Computed properties of PdMn2B (Cmcm)

This crystal was modelled from PdNi2B (Cmcm) by replacing Ni by Mn.

Method
Structure relaxed by PBEsol in the program VASP. Relaxed separately: the machine-learned potential PET-OMat-S.

Computing times, on virtual CPUs of a shared Intel Xeon server
Method | k-points | One run
PBEsol (VASP) | 14×14×6 | not given
PET-OMat-S | n/a | under 1 s on 1 CPU
PBEsol+DMFT (w2dynamics) | 12×12×6 | 11 min on 8 CPUs
One run is the wall time to compute the 8-atom cell from scratch, at fixed geometry with those k-points, plus any analysis of its bands, orbitals and charges, which differs between methods. DMFT's k-points and times are for primitive cells, which can have fewer atoms, and one run covers its bands and all the iterations of its loop.

The formation energy's elemental references include antiferromagnetic fcc Mn. Bulk PdMn2B was computed with parallel spins. At its relaxed geometry under PBEsol, one antiparallel start ends about 35 meV per magnetic atom lower, so the moment, gap and stability given are not the ground state's.

Properties
Formation energy (eV/atom): PBEsol gives −0.149, PET-OMat-S gives −0.150
Spin moment per atom (μB): PBEsol gives 0.56
Volume per atom (Å³): PBEsol gives 10.36, PET-OMat-S gives 11.06
Bulk modulus (GPa): PET-OMat-S gives 168

It has no band gap in PBEsol, and the states at the Fermi level are mainly Mn d. GAM in the program VASP has no result, as it relaxes the crystal to another structure. Dynamical mean-field theory (PBEsol+DMFT in w2dynamics; U = 6 eV and J = 0.76 eV on Mn d; U = 5.1 eV and J = 0.7 eV on Pd d) describes the paramagnet at 600 K. Such results depend on U and J. The paramagnet is a metal whose quasiparticles are damped, so its mass enhancement is rough. It has a mass enhancement of 3.1 and unscreened d moments of up to 1.4 μB.

Stability
At 0 K, PET-OMat-S finds no imaginary vibration in a supercell of 64 atoms.

Structure
The crystal is orthorhombic (Cmcm). Its primitive cell in JSON:
{"lattice_angstrom": [[-3.2894, -2.8289, 0.0], [4.3375, -0.0967, 0.0], [0.0, 0.0, 6.5814]], "species": ["B", "B", "Mn", "Mn", "Mn", "Mn", "Pd", "Pd"], "fractional": [[0.2726, 0.7274, 0.25], [0.7274, 0.2726, 0.75], [0.8535, 0.1465, 0.0586], [0.1465, 0.8535, 0.9414], [0.1465, 0.8535, 0.5586], [0.8535, 0.1465, 0.4414], [0.5642, 0.4358, 0.25], [0.4358, 0.5642, 0.75]]}